Relaxed structures: CoAl

Films of CoAl with (110) faces were cut to different thicknesses. Each has the bulk's composition, and bare surfaces. The in-plane lattice was held at the bulk's, and all atoms relaxed.

The (110) surface of CoAl (Pm-3m), 6.0 Å film, relaxed in PBEsol:
6
Lattice="2.8225 0 0 0 3.9917 0 0 0 16.9917" pbc="T T F"
Al 0 1.996 6.418
Co 1.411 0 6.58
Al 0 0 8.496
Co 1.411 1.996 8.496
Co 1.411 0 10.412
Al 0 1.996 10.574

The (110) surface of CoAl (Pm-3m), 8.0 Å film, relaxed in PBEsol:
8
Lattice="2.8225 0 0 0 3.9917 0 0 0 18.9876" pbc="T T F"
Al 0 1.996 6.402
Co 1.411 0 6.584
Al 0 0 8.5
Co 1.411 1.996 8.504
Co 1.411 0 10.484
Al 0 1.996 10.488
Co 1.411 1.996 12.404
Al 0 0 12.586

The (110) surface of CoAl (Pm-3m), 10.0 Å film, relaxed in PBEsol:
10
Lattice="2.8225 0 0 0 3.9917 0 0 0 20.9835" pbc="T T F"
Al 0 1.996 6.389
Co 1.411 0 6.589
Al 0 0 8.495
Co 1.411 1.996 8.506
Co 1.411 0 10.492
Al 0 1.996 10.492
Al 0 0 12.489
Co 1.411 1.996 12.478
Co 1.411 0 14.395
Al 0 1.996 14.594

The (110) surface of CoAl (Pm-3m), 12.0 Å film, relaxed in PBEsol:
12
Lattice="2.8225 0 0 0 3.9917 0 0 0 22.9794" pbc="T T F"
Al 0 1.996 6.392
Co 1.411 0 6.588
Al 0 0 8.492
Co 1.411 1.996 8.511
Co 1.411 0 10.499
Al 0 1.996 10.483
Al 0 0 12.496
Co 1.411 1.996 12.48
Co 1.411 0 14.468
Al 0 1.996 14.487
Co 1.411 1.996 16.391
Al 0 0 16.587
